Relaxed structures: CaCdF4

Films of CaCdF4 with (100) faces were cut to different thicknesses. Each has the bulk's composition, and bare surfaces. Indices refer to the conventional cell of the ordered crystal (C2/m). On the cubic axes of the simpler crystal in which Ca and Cd aren't told apart, (100) is of the type {111}. The in-plane lattice was held at the bulk's, and all atoms relaxed.

The (100) surface of CaCdF4 (C2/m), 6.2 Å film, relaxed in PBEsol (Quantum ESPRESSO):
12
Lattice="3.8217 0 0 0 6.6339 0 0 0 17.6771" pbc="T T F"
F 1.911 1.072 6.49
F 0 4.46 6.511
Ca 0 2.201 7.291
Cd 1.911 5.54 7.283
F 0 0.02 8.08
F 1.911 3.297 8.061
F 0 2.223 9.616
F 1.911 5.5 9.597
Ca 1.911 3.319 10.386
Cd 0 6.614 10.394
F 1.911 1.059 11.166
F 0 4.448 11.187

The (100) surface of CaCdF4 (C2/m), 12.5 Å film, relaxed in PBEsol (Quantum ESPRESSO):
24
Lattice="3.8217 0 0 0 6.6339 0 0 0 23.9139" pbc="T T F"
F 1.911 1.067 6.496
F 0 4.467 6.503
Ca 0 2.205 7.284
Cd 1.911 5.538 7.287
F 1.911 3.31 8.039
F 0 0.013 8.09
F 0 2.219 9.599
F 1.911 5.512 9.627
Ca 1.911 3.31 10.394
Cd 0 6.621 10.399
F 1.911 1.104 11.172
F 0 4.408 11.182
F 1.911 3.302 12.742
F 0 6.632 12.732
Ca 1.911 1.096 13.52
Cd 0 4.419 13.515
F 0 2.187 14.315
F 1.911 5.528 14.287
F 0 4.392 15.824
F 1.911 1.096 15.875
Ca 0 2.201 16.63
Cd 1.911 5.502 16.627
F 1.911 3.339 17.418
F 0 6.573 17.411

The (100) surface of CaCdF4 (C2/m), 18.7 Å film, relaxed in PBEsol (Quantum ESPRESSO):
36
Lattice="3.8217 0 0 0 6.6339 0 0 0 30.1508" pbc="T T F"
F 1.911 1.067 6.492
F 0 4.467 6.5
Ca 0 2.205 7.281
Cd 1.911 5.538 7.284
F 1.911 3.31 8.036
F 0 0.014 8.087
F 0 2.218 9.597
F 1.911 5.513 9.622
Ca 1.911 3.313 10.39
Cd 0 6.621 10.396
F 1.911 1.103 11.169
F 0 4.411 11.178
F 1.911 3.306 12.734
F 0 6.628 12.735
Ca 1.911 1.098 13.515
Cd 0 4.417 13.516
F 0 2.203 14.295
F 1.911 5.518 14.296
F 1.911 1.089 15.856
F 0 4.407 15.855
Ca 0 2.194 16.636
Cd 1.911 5.509 16.635
F 1.911 3.298 17.415
F 0 6.619 17.417
F 0 2.189 18.981
F 1.911 5.514 18.973
Cd 1.911 3.304 19.755
Ca 0 6.613 19.76
F 0 4.412 20.529
F 1.911 1.073 20.554
F 1.911 3.278 22.064
F 0 6.616 22.115
Ca 1.911 1.087 22.87
Cd 0 4.388 22.867
F 0 2.225 23.658
F 1.911 5.458 23.651
